Computed properties of MoPd3Te2Se6 (P1)

This crystal was built from PtPd3Te8 (C2/m) by replacing 75% of the Te by Se in an ordered pattern, then replacing Pt by Mo.

Structure relaxed by r2SCAN in the program VASP. Relaxed separately: PBEsol (VASP) and the machine-learned potential PET-OMAD-S.

Computing times, on virtual CPUs of a shared Intel Xeon server
Method | k-points | One run
r2SCAN (VASP) | 6×6×5 | 4.1 min on 16 CPUs
PBEsol (VASP) | 6×6×5 | 2.9 min on 8 CPUs
PET-OMAD-S | n/a | under 1 s on 1 CPU
One run is the wall time to compute the 12-atom cell from scratch, at fixed geometry with those k-points, plus any analysis of its bands, orbitals and charges, which differs between methods.

The density of states is a broadened average over interpolated bands, and can be 20% or more from the value at the Fermi level itself.

The crystal is triclinic (P1). Its primitive cell in POSCAR format:
MoPd3Te2Se6
1.0
5.6324 -3.7644 0.0022
5.5346 3.626 0.0886
-5.4958 0.1432 6.4482
Pd Te Se Mo
3 2 6 1
Direct
0.9829 0.017 0.9972
0.989 0.5081 0.4839
0.4918 0.9993 0.4995
0.0226 0.0338 0.3366
0.0528 0.5329 0.8375
0.9448 0.9732 0.6584
0.4395 0.456 0.6731
0.5462 0.5455 0.3386
0.9834 0.4892 0.1546
0.5357 0.0403 0.8332
0.4361 0.9371 0.1519
0.5753 0.4676 0.0355

At 0 K, PET-OMAD-S finds no imaginary vibration in a supercell of 48 atoms.

Formation energy (eV/atom): r2SCAN gives −0.302, PBEsol gives −0.301, PET-OMAD-S gives −0.303
Volume per atom (Å³): r2SCAN gives 22.32, PBEsol gives 20.78, PET-OMAD-S gives 20.70
Bulk modulus (GPa): PET-OMAD-S gives 60
Density of states within 0.4 eV of E_F (states/eV per atom): r2SCAN gives 0.50, PBEsol gives 0.53

It has no band gap in r2SCAN, and the states at the Fermi level are mainly Pd d, Se p and Mo d.